Relaxed structures: V2Ru3

One point defect at a time was put into V2Ru3: V vacancy; Ru vacancy (4-fold site). The perfect cell has 25 atoms. Its lattice was held, and the atoms relaxed.

A neutral V vacancy in V2Ru3 (I4/mmm), 25-atom cell, relaxed in r2SCAN:
{"group": "I4", "cell": {"a": 6.669, "c": 15.255}, "sites": [["Ru", "2a", 0, 0, 0.6133], ["Ru", "2a", 0, 0, 0.7985], ["Ru", "2a", 0, 0, 0.9891], ["Ru", "8c", 0.0882, 0.3035, 0.4907], ["Ru", "8c", 0.0986, 0.2879, 0.1147], ["Ru", "8c", 0.1021, 0.2981, 0.3007], ["V", "2a", 0, 0, 0.4004], ["V", "8c", 0.0941, 0.3015, 0.8984], ["V", "8c", 0.1054, 0.3059, 0.6957]]}

A neutral V vacancy in V2Ru3 (I4/mmm), 25-atom cell, relaxed in PBEsol:
{"group": "I4", "cell": {"a": 6.63, "c": 15.18}, "sites": [["Ru", "2a", 0, 0, 0.6121], ["Ru", "2a", 0, 0, 0.7974], ["Ru", "2a", 0, 0, 0.988], ["Ru", "8c", 0.0882, 0.3097, 0.4932], ["Ru", "8c", 0.0945, 0.2787, 0.1151], ["Ru", "8c", 0.1011, 0.296, 0.3006], ["V", "2a", 0, 0, 0.4056], ["V", "8c", 0.0966, 0.3024, 0.896], ["V", "8c", 0.0973, 0.3059, 0.695]]}

A neutral Ru vacancy (4-fold site) in V2Ru3 (I4/mmm), 25-atom cell, relaxed in r2SCAN:
{"group": "I4", "cell": {"a": 6.669, "c": 15.255}, "sites": [["Ru", "2a", 0, 0, 0.6116], ["Ru", "2a", 0, 0, 0.8032], ["Ru", "8c", 0.0959, 0.3016, 0.3006], ["Ru", "8c", 0.1002, 0.3076, 0.4859], ["Ru", "8c", 0.1017, 0.2963, 0.1107], ["V", "2a", 0, 0, 0.202], ["V", "2a", 0, 0, 0.4055], ["V", "8c", 0.0954, 0.3026, 0.6954], ["V", "8c", 0.102, 0.2878, 0.9052]]}

A neutral Ru vacancy (4-fold site) in V2Ru3 (I4/mmm), 25-atom cell, relaxed in PBEsol:
{"group": "I4", "cell": {"a": 6.63, "c": 15.18}, "sites": [["Ru", "2a", 0, 0, 0.6095], ["Ru", "2a", 0, 0, 0.8021], ["Ru", "8c", 0.0954, 0.3023, 0.301], ["Ru", "8c", 0.0987, 0.3086, 0.4866], ["Ru", "8c", 0.1014, 0.2945, 0.1096], ["V", "2a", 0, 0, 0.2029], ["V", "2a", 0, 0, 0.4055], ["V", "8c", 0.0943, 0.3027, 0.6957], ["V", "8c", 0.1026, 0.2854, 0.9053]]}
